Relaxed structures: TlInS2

One point defect at a time was put into TlInS2: In vacancy; Tl vacancy; Cu interstitial. The perfect cell has 28 atoms. Its lattice was held, and the atoms relaxed.

A neutral In vacancy in TlInS2 (R-3m), 28-atom cell, relaxed in PBEsol (GPAW):
{"group": "R-3", "cell": {"a": 10.155, "c": 21.916}, "sites": [["In", "18f", 0.0513, 0.8052, 0.6664], ["S", "6c", 0, 0, 0.2688], ["S", "18f", 0.0453, 0.8087, 0.3999], ["S", "18f", 0.0537, 0.7996, 0.9284], ["Tl", "3b", 0, 0, 0.5], ["Tl", "18f", 0.0447, 0.811, 0.1682]]}

A neutral Tl vacancy in TlInS2 (R-3m), 28-atom cell, relaxed in PBEsol (GPAW):
{"group": "R-3", "cell": {"a": 10.155, "c": 21.916}, "sites": [["In", "3b", 0, 0, 0.5], ["In", "18f", 0.0447, 0.8074, 0.1668], ["S", "6c", 0, 0, 0.2336], ["S", "18f", 0.0447, 0.8073, 0.8983], ["S", "18f", 0.048, 0.811, 0.4334], ["Tl", "18f", 0.0559, 0.8085, 0.6666]]}

A neutral Cu interstitial in TlInS2 (R-3m), 28-atom cell, relaxed in PBEsol (GPAW):
{"group": "R3", "cell": {"a": 10.155, "c": 21.916}, "sites": [["Cu", "3a", 0, 0, 0.2738], ["In", "3a", 0, 0, 0.3879], ["In", "9b", 0.0459, 0.8087, 0.0202], ["In", "9b", 0.141, 0.4299, 0.3541], ["S", "3a", 0, 0, 0.085], ["S", "3a", 0, 0, 0.6201], ["S", "9b", 0.0447, 0.8092, 0.752], ["S", "9b", 0.052, 0.8086, 0.2888], ["S", "9b", 0.1326, 0.4117, 0.0923], ["S", "9b", 0.1411, 0.4291, 0.6218], ["Tl", "3a", 0, 0, 0.8519], ["Tl", "9b", 0.049, 0.8051, 0.5271], ["Tl", "9b", 0.1514, 0.4245, 0.8511]]}
